Trigonal Sc4AuAg2Cd from first principles

This crystal was derived from Sc4AuAg2In (R-3m) by replacing In by Cd.

How was it computed?
r2SCAN: meta-GGA DFT, gave the structure
HSE06: hybrid DFT, relaxed for itself
PBEsol: plane-wave DFT, relaxed for itself
PET-OMAD-S: machine-learned potential, relaxed for itself

Computing times, on virtual CPUs of a shared AMD EPYC server
Method | k-points | One run
r2SCAN | 8×8×8 | 76 s on 1 CPU
PBEsol | 8×8×8 | 56 s on 1 CPU
r2SCAN+SOC | 8×8×8 | 1.7 min on 2 CPUs
HSE06 | 7×7×7 | 51 s on 8 CPUs
PET-OMAD-S | n/a | under 1 s on 1 CPU
One run is the wall time to compute the 8-atom cell from scratch, at fixed geometry with those k-points, plus any analysis of its bands, orbitals and charges, which differs between methods.

HSE06 tends to make a metal's bands too wide and its moments too large, so a GGA is often nearer to measurement. The density of states is a broadened average over interpolated bands, and can be 20% or more from the value at the Fermi level itself.

What does the calculation predict?
Property | Method and value
Formation energy (eV/atom) | r2SCAN gives −0.459, HSE06 gives −0.458, PBEsol gives −0.450, PET-OMAD-S gives −0.457
Volume per atom (Å³) | r2SCAN gives 20.22, HSE06 gives 20.45, PBEsol gives 19.66, PET-OMAD-S gives 19.60
Bulk modulus (GPa) | r2SCAN gives 90, HSE06 gives 87, PBEsol gives 93, PET-OMAD-S gives 88
Density of states at E_F (states/eV per atom) | r2SCAN gives 0.75, HSE06 gives 0.54, PBEsol gives 0.92
Shear modulus (GPa) | r2SCAN gives 36, HSE06 gives 41, PBEsol gives 35, PET-OMAD-S gives 32
Debye temperature from elasticity (K) | r2SCAN gives 275, HSE06 gives 292, PBEsol gives 270, PET-OMAD-S gives 258
Highest phonon at Γ (cm⁻¹) | HSE06 gives 214, PBEsol gives 212, PET-OMAD-S gives 214

It has no band gap in r2SCAN, and the states at the Fermi level are mainly Sc d. It has none in HSE06 either.

What is known of its stability?
At 0 K, PBEsol finds no imaginary vibration at the zone centre.

Where are the atoms?
Trigonal, R-3m (No. 166, hexagonal axes), with a = 4.856 Å, c = 23.767 Å
Sc 6c (0, 0, 0.1199), 6c (0, 0, 0.3708)
Ag 6c (0, 0, 0.2433)
Cd 3b (0, 0, 1/2)
Au 3a (0, 0, 0)